Sn2PbSi (R3m)

Sn2PbSi was derived from Sn2GeSi (R3m; itself made from Si by substitution) by replacing Ge by Pb.

We optimised the atoms and lattice with plane-wave PBE in GPAW, keeping the symmetry. For comparison we relaxed it with the machine-learned potential SevenNet-0.

Computing times, on virtual CPUs of a shared server
Method | k-points | One run
PBE (GPAW) | 11×11×11 | 5.7 min on 8 CPUs
TPSS (VASP) | 11×11×11 | not given
SevenNet-0 | n/a | under 1 s on 1 CPU
One run is the wall time to compute the 4-atom cell from scratch, at fixed geometry with those k-points, plus any analysis of its bands, orbitals and charges, which differs between methods.

The density of states is a broadened average over interpolated bands, and can be 20% or more from the value at the Fermi level itself. The Fermi velocity is from interpolated bands, which at times puts it 10 to 20% too low.

Property | PBE | SevenNet-0
Formation energy (eV/atom) | 0.229 | 0.245
Volume per atom (Å³) | 33.56 | 33.30
Bulk modulus (GPa) | n/a | 38
Density of states at E_F (states/eV per atom) | 0.17 | n/a
Shear modulus (GPa) | n/a | 7
Debye temperature from elasticity (K) | n/a | 115
Highest phonon at Γ (cm⁻¹) | n/a | 324
Mean Fermi velocity (10⁵ m/s) | 5.8 | n/a

It has no band gap in PBE. Local-orbital PBE in the program CP2K disagrees on the Debye temperature from elasticity, giving 192 K.

At 0 K, local-orbital PBE in the program CP2K finds no imaginary vibration at the zone centre, though SevenNet-0 finds a vibration that is very soft or unstable. In PBE it is unstable against its elements.

{"space_group": "R3m (No. 160, hexagonal axes)", "abc_angstrom": [4.529, 4.529, 22.672], "angles": [90, 90, 120], "sites": [["Si", "3a", 0, 0, 0.6234], ["Pb", "3a", 0, 0, 0.7428], ["Sn", "3a", 0, 0, 0.1285], ["Sn", "3a", 0, 0, 0.2553]]}